Relaxed structures: WSSe

In WSSe, every W atom was replaced by Mo or Re. Each began in the structure of WSSe, and the atoms and the lattice relaxed within its symmetry.

WSSe (P-6m2), relaxed in PBE+D3(BJ) (VASP):
{"group": "P-6m2", "cell": {"a": 3.215, "c": 24.922}, "sites": [["S", "2g", 0, 0, 0.3126], ["S", "2h", "1/3", "2/3", 0.0623], ["Se", "2g", 0, 0, 0.1816], ["Se", "2h", "1/3", "2/3", 0.4313], ["W", "1a", 0, 0, 0], ["W", "1b", 0, 0, 0.5], ["W", "2h", "1/3", "2/3", 0.2507]]}

MoSSe (P-6m2), relaxed in PBE+D3(BJ) (VASP):
{"group": "P-6m2", "cell": {"a": 3.211, "c": 24.788}, "sites": [["Mo", "1a", 0, 0, 0], ["Mo", "1b", 0, 0, 0.5], ["Mo", "2h", "1/3", "2/3", 0.2507], ["S", "2g", 0, 0, 0.3125], ["S", "2h", "1/3", "2/3", 0.0623], ["Se", "2g", 0, 0, 0.1817], ["Se", "2h", "1/3", "2/3", 0.4314]]}

ReSSe (P-6m2), unstable to distortion according to a learned potential, relaxed in PBE+D3(BJ) (VASP):
{"group": "P-6m2", "cell": {"a": 3.149, "c": 24.981}, "sites": [["Re", "1a", 0, 0, 0], ["Re", "1b", 0, 0, 0.5], ["Re", "2h", "1/3", "2/3", 0.25], ["S", "2g", 0, 0, 0.3103], ["S", "2h", "1/3", "2/3", 0.0626], ["Se", "2g", 0, 0, 0.1764], ["Se", "2h", "1/3", "2/3", 0.4292]]}

ReSSe (P-6m2), held on the lattice of WSSe, spin-polarized, relaxed in PBE+D3(BJ) (VASP):
{"group": "P-6m2", "cell": {"a": 3.215, "c": 24.925}, "sites": [["Re", "1a", 0, 0, 0], ["Re", "1b", 0, 0, 0.5], ["Re", "2h", "1/3", "2/3", 0.2502], ["S", "2g", 0, 0, 0.3093], ["S", "2h", "1/3", "2/3", 0.0611], ["Se", "2g", 0, 0, 0.1783], ["Se", "2h", "1/3", "2/3", 0.4308]]}
